Relaxed structures: NiAs2O4

In NiAs2O4, every Ni atom was replaced by Mn or Cu. Each began in the structure of NiAs2O4, and the atoms and the lattice relaxed within its symmetry.

MnAs2O4 (P42/mbc), spin-polarized, not the ground state, relaxed in PBEsol (VASP):
{"group": "P4_2/mbc", "cell": {"a": 8.548, "c": 5.766}, "sites": [["As", "8h", 0.1746, 0.1891, 0], ["Mn", "4d", 0, 0.5, 0.25], ["O", "8g", 0.1831, 0.6831, 0.25], ["O", "8h", 0.1079, 0.3587, 0.5]]}

CuAs2O4 (P42/mbc), spin-polarized, relaxed in PBEsol (VASP):
{"group": "P4_2/mbc", "cell": {"a": 8.639, "c": 5.57}, "sites": [["As", "8h", 0.1585, 0.2024, 0], ["Cu", "4d", 0, 0.5, 0.25], ["O", "8g", 0.2022, 0.7022, 0.25], ["O", "8h", 0.0925, 0.3741, 0.5]]}
